Crystal record: Ti2CrN (P-3m1)

This crystal was built from Hf2AlN (P63/mmc) by replacing Al by Cr, then replacing Hf by Ti.

Method
PBEsol: plane-wave DFT, gave the structure
HSE06: hybrid DFT, relaxed for itself

Computing times, on virtual CPUs of a shared AMD EPYC server
Method | k-points | One run
PBEsol | 11×11×1 | 60 s on 1 CPU
r2SCAN | 11×11×1 | 57 s on 1 CPU
HSE06 | 10×10×1 | 89 s on 8 CPUs
PBEsol+DMFT (w2dynamics) | 18×18×4 | not given
One run is the wall time to compute the 16-atom cell from scratch, at fixed geometry with those k-points, plus any analysis of its bands, orbitals and charges, which differs between methods. DMFT's k-points and times are for primitive cells, which can have fewer atoms, and one run covers its bands and all the iterations of its loop.

To within 0.02 Å, the relaxed crystal has the higher symmetry P63/mmc. A machine-learned potential finds that this structure, once disturbed, distorts and gains at least 25 meV per atom. In a test of crystals so near a higher symmetry, about one in twenty had stopped over 1 meV per atom short of its minimum. HSE06 tends to make a metal's bands too wide and its moments too large, so a GGA is often nearer to measurement. The density of states is a broadened average over interpolated bands, and can be 20% or more from the value at the Fermi level itself. Bulk Ti2CrN was computed with one antiparallel order, which can lower its symmetry. At its relaxed geometry under PBEsol, the parallel order ends within 15 meV per magnetic atom, so the true order is left open.

Properties
Formation energy (eV/atom): PBEsol gives −0.827, HSE06 gives −0.838
Volume per atom (Å³): PBEsol gives 12.01, HSE06 gives 13.10
Bulk modulus (GPa): PBEsol gives 156
Density of states within 0.4 eV of E_F (states/eV per atom): PBEsol gives 0.81, HSE06 gives 0.46

It has no band gap in PBEsol, and the states at the Fermi level are mainly Cr d and Ti d. It has none in HSE06 either. Dynamical mean-field theory (PBEsol+DMFT in w2dynamics; U = 5.7 eV and J = 0.7 eV on Cr d; U = 4.6 eV and J = 0.57 eV on Ti d; a static U of 6 eV on N p) describes the paramagnet at 600 K. Such results depend on U and J, and some true Mott insulators stay metals. The paramagnet is a bad metal, in which d electrons of Cr scatter too strongly to form quasiparticles, so it has no mass enhancement. It has unscreened d moments of up to 2.2 μB.

Stability
At 0 K, PBEsol finds no imaginary vibration at the zone centre, though the machine-learned potential PET-OMat-S finds it unstable against strain.

Structure
The crystal is trigonal (P-3m1). Its 16-atom cell in fractional coordinates:
a, b, c = 2.895, 2.895, 26.473 Å; α, β, γ = 90°, 90°, 120°
N 0 0 0
N 0 0 0.25
N 0 0 0.5
N 0 0 0.75
Cr 0.3333 0.6667 0.125
Cr 0.6667 0.3333 0.375
Cr 0.3333 0.6667 0.625
Cr 0.6667 0.3333 0.875
Ti 0.3333 0.6667 0.2962
Ti 0.6667 0.3333 0.2038
Ti 0.6667 0.3333 0.046
Ti 0.3333 0.6667 0.454
Ti 0.3333 0.6667 0.7962
Ti 0.6667 0.3333 0.7038
Ti 0.6667 0.3333 0.546
Ti 0.3333 0.6667 0.954